Relaxed structures: YZn

Biaxial strain was applied to YZn in the (111) plane. Positive strain is tensile. The atoms and the rest of the lattice relaxed, so that the only stress is the imposed one.

YZn (Pm-3m), -2% biaxial strain in the (111) plane, relaxed in PBEsol (VASP):
{"group": "R-3m", "cell": {"a": 4.878, "c": 6.171}, "sites": [["Y", "3a", 0, 0, 0], ["Zn", "3b", 0, 0, 0.5]]}

YZn (Pm-3m), -2% biaxial strain in the (111) plane, relaxed in LDA (our DFT code):
{"group": "R-3m", "cell": {"a": 4.815, "c": 6.102}, "sites": [["Y", "3a", 0, 0, 0], ["Zn", "3b", 0, 0, 0.5]]}

YZn (Pm-3m), -2% biaxial strain in the (111) plane, relaxed in r2SCAN (our DFT code):
{"group": "R-3m", "cell": {"a": 4.941, "c": 6.242}, "sites": [["Y", "3a", 0, 0, 0], ["Zn", "3b", 0, 0, 0.5]]}

YZn (Pm-3m), -2% biaxial strain in the (111) plane, relaxed in PBE (CP2K):
{"group": "R-3m", "cell": {"a": 4.965, "c": 6.281}, "sites": [["Y", "3a", 0, 0, 0], ["Zn", "3b", 0, 0, 0.5]]}

YZn (Pm-3m), -1% biaxial strain in the (111) plane, relaxed in PBEsol (VASP):
{"group": "R-3m", "cell": {"a": 4.928, "c": 6.132}, "sites": [["Y", "3a", 0, 0, 0], ["Zn", "3b", 0, 0, 0.5]]}

YZn (Pm-3m), -1% biaxial strain in the (111) plane, relaxed in LDA (our DFT code):
{"group": "R-3m", "cell": {"a": 4.864, "c": 6.06}, "sites": [["Y", "3a", 0, 0, 0], ["Zn", "3b", 0, 0, 0.5]]}

YZn (Pm-3m), -1% biaxial strain in the (111) plane, relaxed in r2SCAN (our DFT code):
{"group": "R-3m", "cell": {"a": 4.992, "c": 6.207}, "sites": [["Y", "3a", 0, 0, 0], ["Zn", "3b", 0, 0, 0.5]]}

YZn (Pm-3m), -1% biaxial strain in the (111) plane, relaxed in PBE (CP2K):
{"group": "R-3m", "cell": {"a": 5.015, "c": 6.241}, "sites": [["Y", "3a", 0, 0, 0], ["Zn", "3b", 0, 0, 0.5]]}

YZn (Pm-3m), +1% biaxial strain in the (111) plane, relaxed in PBEsol (VASP):
{"group": "R-3m", "cell": {"a": 5.028, "c": 6.064}, "sites": [["Y", "3a", 0, 0, 0], ["Zn", "3b", 0, 0, 0.5]]}

YZn (Pm-3m), +1% biaxial strain in the (111) plane, relaxed in LDA (our DFT code):
{"group": "R-3m", "cell": {"a": 4.963, "c": 5.98}, "sites": [["Y", "3a", 0, 0, 0], ["Zn", "3b", 0, 0, 0.5]]}

YZn (Pm-3m), +1% biaxial strain in the (111) plane, relaxed in r2SCAN (our DFT code):
{"group": "R-3m", "cell": {"a": 5.093, "c": 6.146}, "sites": [["Y", "3a", 0, 0, 0], ["Zn", "3b", 0, 0, 0.5]]}

YZn (Pm-3m), +1% biaxial strain in the (111) plane, relaxed in PBE (CP2K):
{"group": "R-3m", "cell": {"a": 5.117, "c": 6.173}, "sites": [["Y", "3a", 0, 0, 0], ["Zn", "3b", 0, 0, 0.5]]}

YZn (Pm-3m), +2% biaxial strain in the (111) plane, relaxed in PBEsol (VASP):
{"group": "R-3m", "cell": {"a": 5.077, "c": 6.034}, "sites": [["Y", "3a", 0, 0, 0], ["Zn", "3b", 0, 0, 0.5]]}

YZn (Pm-3m), +2% biaxial strain in the (111) plane, relaxed in LDA (our DFT code):
{"group": "R-3m", "cell": {"a": 5.012, "c": 5.946}, "sites": [["Y", "3a", 0, 0, 0], ["Zn", "3b", 0, 0, 0.5]]}

YZn (Pm-3m), +2% biaxial strain in the (111) plane, relaxed in r2SCAN (our DFT code):
{"group": "R-3m", "cell": {"a": 5.143, "c": 6.12}, "sites": [["Y", "3a", 0, 0, 0], ["Zn", "3b", 0, 0, 0.5]]}

YZn (Pm-3m), +2% biaxial strain in the (111) plane, relaxed in PBE (CP2K):
{"group": "R-3m", "cell": {"a": 5.167, "c": 6.143}, "sites": [["Y", "3a", 0, 0, 0], ["Zn", "3b", 0, 0, 0.5]]}

YZn (Pm-3m), +2% biaxial strain in the (111) plane, other dimensions held, relaxed in PBEsol (VASP):
{"group": "R-3m", "cell": {"a": 5.077, "c": 6.096}, "sites": [["Y", "3a", 0, 0, 0], ["Zn", "3b", 0, 0, 0.5]]}

YZn (Pm-3m), +2% biaxial strain in the (111) plane, other dimensions held, relaxed in LDA (our DFT code):
{"group": "R-3m", "cell": {"a": 5.012, "c": 6.018}, "sites": [["Y", "3a", 0, 0, 0], ["Zn", "3b", 0, 0, 0.5]]}

YZn (Pm-3m), +2% biaxial strain in the (111) plane, other dimensions held, relaxed in r2SCAN (our DFT code):
{"group": "R-3m", "cell": {"a": 5.143, "c": 6.175}, "sites": [["Y", "3a", 0, 0, 0], ["Zn", "3b", 0, 0, 0.5]]}

YZn (Pm-3m), +2% biaxial strain in the (111) plane, other dimensions held, relaxed in PBE (CP2K):
{"group": "R-3m", "cell": {"a": 5.167, "c": 6.205}, "sites": [["Y", "3a", 0, 0, 0], ["Zn", "3b", 0, 0, 0.5]]}
